Relaxed structures: LuZnSn2

Films of LuZnSn2 with (100) faces were cut to different thicknesses. Each has the bulk's composition, and bare surfaces. The in-plane lattice was held at the bulk's, and all atoms relaxed.

LuZnSn2 (P4/nmm), relaxed in r2SCAN+SOC:
{"group": "P4/nmm", "origin": 2, "cell": {"a": 4.28, "c": 9.695}, "sites": [["Lu", "2c", 0.25, 0.25, 0.7497], ["Sn", "2b", 0.25, 0.75, 0.5], ["Sn", "2c", 0.25, 0.25, 0.1846], ["Zn", "2a", 0.25, 0.75, 0]]}

The (100) surface of LuZnSn2 (P4/nmm), 4.3 Å film, relaxed in r2SCAN:
8
Lattice="4.2837 0 0 0 9.6978 0 0 0 15.1298" pbc="T T F"
Sn 2.142 9.58 5.98
Zn 0 1.377 6.498
Sn 0 4.314 6.637
Lu 0 7.416 6.848
Lu 2.142 2.282 8.282
Sn 2.142 5.383 8.493
Zn 2.142 8.32 8.631
Sn 0 0.118 9.149

The (100) surface of LuZnSn2 (P4/nmm), 4.3 Å film, relaxed in PBEsol:
8
Lattice="4.2615 0 0 0 9.5071 0 0 0 15.1298" pbc="T T F"
Sn 2.131 9.393 5.978
Zn 0 1.358 6.517
Sn 0 4.202 6.665
Lu 0 7.294 6.839
Lu 2.131 2.213 8.291
Sn 2.131 5.305 8.465
Zn 2.131 8.149 8.613
Sn 0 0.114 9.152

The (100) surface of LuZnSn2 (P4/nmm), 4.3 Å film, relaxed in r2SCAN+SOC:
8
Lattice="4.2797 0 0 0 9.6951 0 0 0 15.1298" pbc="T T F"
Sn 2.14 9.57 5.974
Zn 0 1.368 6.498
Sn 0 4.309 6.642
Lu 0 7.419 6.856
Lu 2.14 2.276 8.274
Sn 2.14 5.386 8.488
Zn 2.14 8.327 8.632
Sn 0 0.125 9.156

The (100) surface of LuZnSn2 (P4/nmm), 6.4 Å film, relaxed in r2SCAN:
12
Lattice="4.2837 0 0 0 9.6978 0 0 0 17.2596" pbc="T T F"
Zn 0 0.116 6.323
Sn 2.142 8.316 6.297
Lu 2.142 2.102 6.415
Sn 0 4.405 6.504
Zn 2.142 0.065 8.63
Sn 0 2.025 8.63
Sn 2.142 4.929 8.63
Lu 0 7.309 8.63
Lu 2.142 2.102 10.845
Sn 0 4.405 10.755
Zn 0 0.116 10.937
Sn 2.142 8.316 10.963

The (100) surface of LuZnSn2 (P4/nmm), 6.4 Å film, relaxed in PBEsol:
12
Lattice="4.2615 0 0 0 9.5071 0 0 0 17.2596" pbc="T T F"
Sn 2.131 8.035 6.302
Zn 0 0.092 6.434
Lu 2.131 2.098 6.43
Sn 0 4.447 6.465
Zn 2.131 0.033 8.63
Sn 0 2.035 8.63
Sn 2.131 4.778 8.63
Lu 0 7.148 8.63
Zn 0 0.092 10.825
Lu 2.131 2.098 10.83
Sn 0 4.447 10.794
Sn 2.131 8.035 10.957

The (100) surface of LuZnSn2 (P4/nmm), 6.4 Å film, relaxed in r2SCAN+SOC:
12
Lattice="4.2797 0 0 0 9.6951 0 0 0 17.2596" pbc="T T F"
Zn 0 0.119 6.332
Sn 2.14 8.308 6.304
Lu 2.14 2.102 6.419
Sn 0 4.411 6.502
Zn 2.14 0.063 8.63
Sn 0 2.029 8.63
Sn 2.14 4.923 8.63
Lu 0 7.299 8.63
Lu 2.14 2.102 10.841
Sn 0 4.411 10.757
Zn 0 0.119 10.928
Sn 2.14 8.308 10.956

The (100) surface of LuZnSn2 (P4/nmm), 8.5 Å film, relaxed in r2SCAN:
16
Lattice="4.2837 0 0 0 9.6978 0 0 0 19.3894" pbc="T T F"
Sn 2.142 8.545 6.242
Sn 0 4.652 6.434
Lu 2.142 2.254 6.621
Zn 0 0.207 6.922
Lu 0 7.226 8.341
Sn 2.142 4.799 8.486
Zn 2.142 0.06 8.817
Sn 0 2.127 8.827
Sn 2.142 7.57 10.563
Zn 0 9.638 10.573
Sn 0 4.899 10.903
Lu 2.142 2.472 11.048
Zn 2.142 9.49 12.467
Lu 0 7.443 12.768
Sn 2.142 5.046 12.956
Sn 0 1.152 13.148

The (100) surface of LuZnSn2 (P4/nmm), 8.5 Å film, relaxed in PBEsol:
16
Lattice="4.2615 0 0 0 9.5071 0 0 0 19.3894" pbc="T T F"
Sn 2.131 8.249 6.292
Sn 0 4.622 6.446
Lu 2.131 2.229 6.584
Zn 0 0.208 6.765
Lu 0 7.132 8.411
Sn 2.131 4.734 8.507
Zn 2.131 0.049 8.787
Sn 0 2.071 8.769
Sn 2.131 7.436 10.62
Zn 0 9.458 10.602
Sn 0 4.773 10.882
Lu 2.131 2.375 10.978
Zn 2.131 9.299 12.625
Lu 0 7.278 12.806
Sn 2.131 4.885 12.943
Sn 0 1.258 13.097

The (100) surface of LuZnSn2 (P4/nmm), 8.5 Å film, relaxed in r2SCAN+SOC:
16
Lattice="4.2797 0 0 0 9.6951 0 0 0 19.3894" pbc="T T F"
Sn 2.14 8.544 6.243
Sn 0 4.652 6.434
Lu 2.14 2.254 6.629
Zn 0 0.207 6.927
Lu 0 7.221 8.339
Sn 2.14 4.795 8.488
Zn 2.14 0.059 8.818
Sn 0 2.127 8.832
Sn 2.14 7.568 10.558
Zn 0 9.636 10.572
Sn 0 4.9 10.901
Lu 2.14 2.475 11.05
Zn 2.14 9.488 12.463
Lu 0 7.441 12.761
Sn 2.14 5.043 12.956
Sn 0 1.151 13.147
